Relaxed structures: HfTiSiGe

Biaxial strain was applied to HfTiSiGe in the (001) plane. Positive strain is tensile. Indices refer to the conventional cell of the ordered crystal (P21/m). The atoms and the rest of the lattice relaxed, so that the only stress is the imposed one.

HfTiSiGe (P21/m), +0.8% biaxial strain in the (001) plane, relaxed in r2SCAN (VASP):
{"group": "P2_1/m", "cell": {"a": 5.221, "b": 3.723, "c": 7.302, "beta": 110.76}, "sites": [["Ge", "2e", 0.1871, 0.75, 0.5362], ["Hf", "2e", 0.2943, 0.25, 0.8275], ["Si", "2e", 0.1571, 0.75, 0.0433], ["Ti", "2e", 0.278, 0.25, 0.3108]]}

HfTiSiGe (P21/m), +0.8% biaxial strain in the (001) plane, relaxed in PBEsol (VASP):
{"group": "P2_1/m", "cell": {"a": 5.198, "b": 3.71, "c": 7.234, "beta": 110.72}, "sites": [["Ge", "2e", 0.1868, 0.75, 0.5353], ["Hf", "2e", 0.2947, 0.25, 0.827], ["Si", "2e", 0.1578, 0.75, 0.0438], ["Ti", "2e", 0.2793, 0.25, 0.3115]]}

HfTiSiGe (P21/m), +1.6% biaxial strain in the (001) plane, relaxed in r2SCAN (VASP):
{"group": "P2_1/m", "cell": {"a": 5.262, "b": 3.753, "c": 7.267, "beta": 111.1}, "sites": [["Ge", "2e", 0.1872, 0.75, 0.5363], ["Hf", "2e", 0.2945, 0.25, 0.8282], ["Si", "2e", 0.1567, 0.75, 0.0432], ["Ti", "2e", 0.2786, 0.25, 0.3117]]}

HfTiSiGe (P21/m), +1.6% biaxial strain in the (001) plane, relaxed in PBEsol (VASP):
{"group": "P2_1/m", "cell": {"a": 5.239, "b": 3.739, "c": 7.199, "beta": 111.06}, "sites": [["Ge", "2e", 0.1866, 0.75, 0.5353], ["Hf", "2e", 0.2951, 0.25, 0.8278], ["Si", "2e", 0.1574, 0.75, 0.0437], ["Ti", "2e", 0.2801, 0.25, 0.3125]]}

HfTiSiGe (P21/m), +2.4% biaxial strain in the (001) plane, relaxed in r2SCAN (VASP):
{"group": "P2_1/m", "cell": {"a": 5.304, "b": 3.783, "c": 7.234, "beta": 111.44}, "sites": [["Ge", "2e", 0.1875, 0.75, 0.5363], ["Hf", "2e", 0.2946, 0.25, 0.8288], ["Si", "2e", 0.1564, 0.75, 0.0431], ["Ti", "2e", 0.2792, 0.25, 0.3126]]}

HfTiSiGe (P21/m), +2.4% biaxial strain in the (001) plane, relaxed in PBEsol (VASP):
{"group": "P2_1/m", "cell": {"a": 5.28, "b": 3.769, "c": 7.165, "beta": 111.4}, "sites": [["Ge", "2e", 0.1867, 0.75, 0.5354], ["Hf", "2e", 0.2954, 0.25, 0.8285], ["Si", "2e", 0.1571, 0.75, 0.0436], ["Ti", "2e", 0.2808, 0.25, 0.3134]]}

HfTiSiGe (P21/m), +2.4% biaxial strain in the (001) plane, other dimensions held, relaxed in r2SCAN (VASP):
{"group": "P2_1/m", "cell": {"a": 5.303, "b": 3.783, "c": 7.359, "beta": 110.86}, "sites": [["Ge", "2e", 0.1887, 0.75, 0.5369], ["Hf", "2e", 0.2938, 0.25, 0.828], ["Si", "2e", 0.1574, 0.75, 0.043], ["Ti", "2e", 0.2766, 0.25, 0.3105]]}

HfTiSiGe (P21/m), +2.4% biaxial strain in the (001) plane, other dimensions held, relaxed in PBEsol (VASP):
{"group": "P2_1/m", "cell": {"a": 5.28, "b": 3.769, "c": 7.294, "beta": 110.83}, "sites": [["Ge", "2e", 0.1879, 0.75, 0.5359], ["Hf", "2e", 0.2944, 0.25, 0.8275], ["Si", "2e", 0.158, 0.75, 0.0435], ["Ti", "2e", 0.2783, 0.25, 0.3112]]}
